Relaxed structures: SnSiGe2

The amount of Nb in strained SnSiGe2 was varied, by putting it in place of one Sn atom in cells of 32 and 16 atoms. In each cell the atoms and the lattice normal to the strained plane relaxed.

SnSiGe2 (P63mc), under +0.8% of biaxial strain in the (0001) plane (on the ordered crystal's own axes), relaxed in PBEsol (VASP):
{"group": "P6_3mc", "cell": {"a": 4.156, "c": 13.499}, "sites": [["Ge", "2a", 0, 0, 0.3997], ["Ge", "2b", "1/3", "2/3", 0.3423], ["Si", "2b", "1/3", "2/3", 0.1627], ["Sn", "2a", 0, 0, 0.0953]]}

SnSiGe2 (P63mc), under +0.8% of biaxial strain in the (0001) plane (on the ordered crystal's own axes), relaxed in PW91 (SIESTA):
{"group": "P6_3mc", "cell": {"a": 4.156, "c": 13.871}, "sites": [["Ge", "2a", 0, 0, 0.4008], ["Ge", "2b", "1/3", "2/3", 0.3411], ["Si", "2b", "1/3", "2/3", 0.1635], ["Sn", "2a", 0, 0, 0.0946]]}

Nb substituting for Sn in SnSiGe2 (P63mc), under +0.8% of biaxial strain in the (0001) plane (on the ordered crystal's own axes), 12.5% Nb, relaxed in PBEsol (VASP):
{"group": "P3m1", "cell": {"a": 8.312, "c": 13.514}, "sites": [["Ge", "1a", 0, 0, 0.4034], ["Ge", "1a", 0, 0, 0.8995], ["Ge", "1b", "1/3", "2/3", 0.8412], ["Ge", "1c", "2/3", "1/3", 0.3421], ["Ge", "3d", 0.0003, 0.5001, 0.3997], ["Ge", "3d", 0.0011, 0.5006, 0.8991], ["Ge", "3d", 0.1668, 0.3336, 0.3421], ["Ge", "3d", 0.3334, 0.1667, 0.8426], ["Nb", "1a", 0, 0, 0.593], ["Si", "1b", "1/3", "2/3", 0.6621], ["Si", "1c", "2/3", "1/3", 0.1627], ["Si", "3d", 0.1665, 0.3331, 0.1629], ["Si", "3d", 0.321, 0.1605, 0.6638], ["Sn", "1a", 0, 0, 0.0947], ["Sn", "3d", 0.5, 0.0001, 0.0948], ["Sn", "3d", 0.5006, 0.0012, 0.5955]]}

Nb substituting for Sn in SnSiGe2 (P63mc), under +0.8% of biaxial strain in the (0001) plane (on the ordered crystal's own axes), 12.5% Nb, relaxed in PW91 (SIESTA):
{"group": "P3m1", "cell": {"a": 8.312, "c": 13.906}, "sites": [["Ge", "1a", 0, 0, 0.4042], ["Ge", "1a", 0, 0, 0.9011], ["Ge", "1b", "1/3", "2/3", 0.8396], ["Ge", "1c", "2/3", "1/3", 0.3409], ["Ge", "3d", 0.0006, 0.5003, 0.4003], ["Ge", "3d", 0.0012, 0.5006, 0.9004], ["Ge", "3d", 0.1662, 0.3323, 0.3406], ["Ge", "3d", 0.3335, 0.1668, 0.8418], ["Nb", "1a", 0, 0, 0.5917], ["Si", "1b", "1/3", "2/3", 0.6624], ["Si", "1c", "2/3", "1/3", 0.1636], ["Si", "3d", 0.1667, 0.3333, 0.1637], ["Si", "3d", 0.3186, 0.1593, 0.6653], ["Sn", "1a", 0, 0, 0.0944], ["Sn", "3d", 0.5, 0, 0.0941], ["Sn", "3d", 0.501, 0.002, 0.5945]]}

Nb substituting for Sn in SnSiGe2 (P63mc), under +0.8% of biaxial strain in the (0001) plane (on the ordered crystal's own axes), 25% Nb, relaxed in PBEsol (VASP):
16
Lattice="-2.0781 3.5993 0 -2.0781 -3.5993 0 0 0 26.9238" pbc="T T T"
Sn 0 0 1.302
Si -2.078 -1.2 2.22
Ge -2.078 -1.2 4.645
Ge 0 0 5.511
Nb 0 0 8.063
Si -2.078 1.2 8.855
Ge -2.078 1.2 11.283
Ge 0 0 12.056
Sn 0 0 14.712
Si -2.078 -1.2 15.626
Ge -2.078 -1.2 18.054
Ge 0 0 18.828
Sn 0 0 21.468
Si -2.078 1.2 22.381
Ge -2.078 1.2 24.805
Ge 0 0 25.582

Nb substituting for Sn in SnSiGe2 (P63mc), under +0.8% of biaxial strain in the (0001) plane (on the ordered crystal's own axes), 25% Nb, relaxed in PW91 (SIESTA):
16
Lattice="-2.0781 3.5993 0 -2.0781 -3.5993 0 0 0 27.7285" pbc="T T T"
Sn 0 0 1.323
Si -2.078 -1.2 2.294
Ge -2.078 -1.2 4.759
Ge 0 0 5.679
Nb 0 0 8.273
Si -2.078 1.2 9.137
Ge -2.078 1.2 11.613
Ge 0 0 12.446
Sn 0 0 15.15
Si -2.078 -1.2 16.116
Ge -2.078 -1.2 18.581
Ge 0 0 19.412
Sn 0 0 22.1
Si -2.078 1.2 23.062
Ge -2.078 1.2 25.524
Ge 0 0 26.359
